Relaxed structures: Zn2SSe

Films of Zn2SSe with (11-20) faces were cut to different thicknesses. Each has the bulk's composition, and bare surfaces. Indices refer to the conventional cell of the ordered crystal (R3m). On the cubic axes of the simpler crystal in which S and Se aren't told apart, (11-20) is of the type {110}. The in-plane lattice was held at the bulk's, and all atoms relaxed.

Zn2SSe (R3m), relaxed in PBEsol (GPAW):
{"group": "R3m", "cell": {"a": 3.883, "c": 19.044}, "sites": [["S", "3a", 0, 0, 0.8745], ["Se", "3a", 0, 0, 0.3757], ["Zn", "3a", 0, 0, 0.5037], ["Zn", "3a", 0, 0, 0.9961]]}

The (11-20) surface of Zn2SSe (R3m), 3.9 Å film, relaxed in PBEsol (GPAW):
8
Lattice="6.732 -0.0002 0 -2.2393 6.3415 0 0 0 14.9431" pbc="T T F"
Se 5.444 0.911 6.226
S 0.955 4.082 6.427
Zn -0.931 3.072 7.175
Zn 1.275 6.202 7.158
Zn 2.395 3.032 7.785
Zn -2.051 6.243 7.768
S 2.074 0.912 8.516
Se 4.324 4.082 8.717

The (11-20) surface of Zn2SSe (R3m), 5.8 Å film, relaxed in PBEsol (GPAW):
12
Lattice="6.732 -0.0002 0 -2.2393 6.3415 0 0 0 16.8862" pbc="T T F"
Se 5.6 0.779 6.283
S 1.094 4.003 6.439
Zn -0.9 3.058 6.868
Zn 1.269 6.2 6.936
Zn 6.598 0.169 8.443
S 2.109 0.894 8.443
Zn 2.024 3.256 8.443
Se 4.34 4.062 8.443
Zn 1.269 6.2 9.95
Zn -0.9 3.058 10.019
S 1.094 4.003 10.448
Se 5.6 0.779 10.603

The (11-20) surface of Zn2SSe (R3m), 7.8 Å film, relaxed in PBEsol (GPAW):
16
Lattice="6.732 -0.0002 0 -2.2393 6.3415 0 0 0 18.8293" pbc="T T F"
Se 5.588 0.789 6.2
S 1.097 3.999 6.454
Zn -0.868 3.016 6.958
Zn 1.328 6.178 7.024
Zn 6.682 0.111 8.248
Zn 2.088 3.209 8.366
S 2.15 0.861 8.486
Se 4.392 4.031 8.525
Se 5.511 0.86 10.305
S 1.031 4.032 10.343
Zn 3.207 0.038 10.464
Zn 5.563 3.282 10.582
Zn 2.447 3.008 11.805
Zn -1.988 6.187 11.872
S 2.217 0.828 12.375
Se 4.468 3.959 12.629
